Trigonal Na2ReI6 from first principles

The starting structure is that of ReAg2Cl6 (R-3), with Ag replaced by Na and Cl replaced by I.

Method
rev-vdW-DF2: plane-wave DFT (VASP), gave the structure
PBE0@PBE: hybrid DFT (GPAW), at the rev-vdW-DF2 geometry
SCAN: meta-GGA DFT (GPAW), at the rev-vdW-DF2 geometry
LDA: plane-wave DFT (GPAW), at the rev-vdW-DF2 geometry

Computing times, on virtual CPUs of a shared server
Method | k-points | One run
rev-vdW-DF2 (VASP) | 4×4×4 | not given
LDA (GPAW) | 4×4×4 | 2.2 min on 2 CPUs
SCAN (GPAW) | 4×4×4 | 5.3 min on 4 CPUs
PBE0@PBE (GPAW) | 2×2×2 | 96 s on 2 CPUs
One run is the wall time to compute the 9-atom cell from scratch, at fixed geometry with those k-points, plus any analysis of its bands, orbitals and charges, which differs between methods.

Spin-orbit coupling is left out of the properties listed below, though the crystal holds I and Re. The formation energy's elemental references include the I2 molecule. The spins were started parallel, and another order may lie lower.

Structure
Trigonal, R-3 (No. 148, hexagonal axes), with a = 7.582 Å, c = 19.359 Å
Na 6c (0, 0, 0.1819)
I 18f (0.0277, 0.3897, 0.2508)
Re 3b (0, 0, 1/2)

Na has 6 I at 3.15 to 3.19 Å; Re has 6 I at 2.75 Å.

Properties
Property | rev-vdW-DF2 | PBE0@PBE | SCAN | LDA
Band gap (eV) | 0.54 | 2.83 | 1.44 | 0.34
Formation energy (eV/atom) | −0.797 | n/a | n/a | n/a
Spin moment per atom (μB) | 0.33 | 0.33 | 0.33 | 0.33
Volume per atom (Å³) | 35.69 | n/a | n/a | n/a
Harmonic-mean hole mass (m_e) | 2.03 | n/a | n/a | 1.91

In rev-vdW-DF2 the valence edge is mainly Re d and I p; the conduction edge is mainly Re d.